Relaxed structures: Nb2W4Mo3

In Nb2W4Mo3, every W atom was replaced by Ru or Ta. Each began in the structure of Nb2W4Mo3, and the atoms and the lattice relaxed within its symmetry.

Nb2W4Mo3 (P-3m1), relaxed in r2SCAN+SOC:
{"group": "P-3m1", "cell": {"a": 4.511, "c": 8.281}, "sites": [["Mo", "1a", 0, 0, 0], ["Mo", "2d", "1/3", "2/3", 0.5575], ["Nb", "2d", "1/3", "2/3", 0.2227], ["W", "2c", 0, 0, 0.3359], ["W", "2d", "1/3", "2/3", 0.8876]]}

Nb2Ru4Mo3 (P-3m1), relaxed in PBEsol:
{"group": "P-3m1", "cell": {"a": 4.393, "c": 8.145}, "sites": [["Mo", "1a", 0, 0, 0], ["Mo", "2d", "1/3", "2/3", 0.5403], ["Nb", "2d", "1/3", "2/3", 0.227], ["Ru", "2c", 0, 0, 0.3145], ["Ru", "2d", "1/3", "2/3", 0.8955]]}

Nb2Ru4Mo3 (P-3m1), relaxed in r2SCAN+SOC:
{"group": "P-3m1", "cell": {"a": 4.426, "c": 8.201}, "sites": [["Mo", "1a", 0, 0, 0], ["Mo", "2d", "1/3", "2/3", 0.5392], ["Nb", "2d", "1/3", "2/3", 0.229], ["Ru", "2c", 0, 0, 0.3111], ["Ru", "2d", "1/3", "2/3", 0.8981]]}

Nb2Ta4Mo3 (P-3m1), relaxed in r2SCAN+SOC:
{"group": "P-3m1", "cell": {"a": 4.616, "c": 8.316}, "sites": [["Mo", "1a", 0, 0, 0], ["Mo", "2d", "1/3", "2/3", 0.5501], ["Nb", "2d", "1/3", "2/3", 0.2277], ["Ta", "2c", 0, 0, 0.3307], ["Ta", "2d", "1/3", "2/3", 0.8882]]}

Nb2Ta4Mo3 (P-3m1), held on the lattice of Nb2W4Mo3, relaxed in r2SCAN+SOC:
{"group": "P-3m1", "cell": {"a": 4.511, "c": 8.281}, "sites": [["Mo", "1a", 0, 0, 0], ["Mo", "2d", "1/3", "2/3", 0.5504], ["Nb", "2d", "1/3", "2/3", 0.2267], ["Ta", "2c", 0, 0, 0.332], ["Ta", "2d", "1/3", "2/3", 0.8885]]}
